Ca3Al2Ge4 (C2/m)

The starting structure is a calculated one from the Alexandria database (agm002133287).

The geometry is from r2SCAN (VASP, 500 eV cutoff) under symmetry constraints. Values from PBEsol (GPAW) and the machine-learned potential PET-OMat-S follow a separate relaxation.

Computing times, on virtual CPUs of a shared Intel Xeon server
Method | k-points | One run
r2SCAN (VASP) | 6×6×3 | not given
r2SCAN (GPAW) | 6×6×3 | 8.8 min on 4 CPUs
PBEsol (GPAW) | 6×6×3 | 3.9 min on 2 CPUs
HSE06 (VASP) | 4×4×2 | not given
PET-OMat-S | n/a | under 1 s on 1 CPU
One run is the wall time to compute the 9-atom cell from scratch, at fixed geometry with those k-points, plus any analysis of its bands, orbitals and charges, which differs between methods.

data_Ca3Al2Ge4
_symmetry_space_group_name_H-M 'C2/m'
_symmetry_Int_Tables_number 12
_cell_length_a 12.222
_cell_length_b 4.066
_cell_length_c 8.609
_cell_angle_alpha 90
_cell_angle_beta 111.22
_cell_angle_gamma 90
loop_
_atom_site_label
_atom_site_fract_x
_atom_site_fract_y
_atom_site_fract_z
Al1 0.2951 0 0.6458
Ca1 0 0 0
Ca2 0.3932 0 0.3101
Ge1 0.0973 0 0.3884
Ge2 0.7092 0 0.0553

Property | Method and value
Formation energy (eV/atom) | r2SCAN gives −0.574, PBEsol gives −0.523, PET-OMat-S gives −0.490
Volume per atom (Å³) | r2SCAN gives 22.16, PBEsol gives 21.73, PET-OMat-S gives 22.60
Bulk modulus (GPa) | PBEsol gives 56, PET-OMat-S gives 48
Shear modulus (GPa) | PBEsol gives 36, PET-OMat-S gives 27
Debye temperature from elasticity (K) | PBEsol gives 358, PET-OMat-S gives 312
Highest TO phonon at Γ (cm⁻¹) | PBEsol gives 318, PET-OMat-S gives 301

It has no band gap in r2SCAN.

At 0 K, PBEsol finds no imaginary vibration at the zone centre.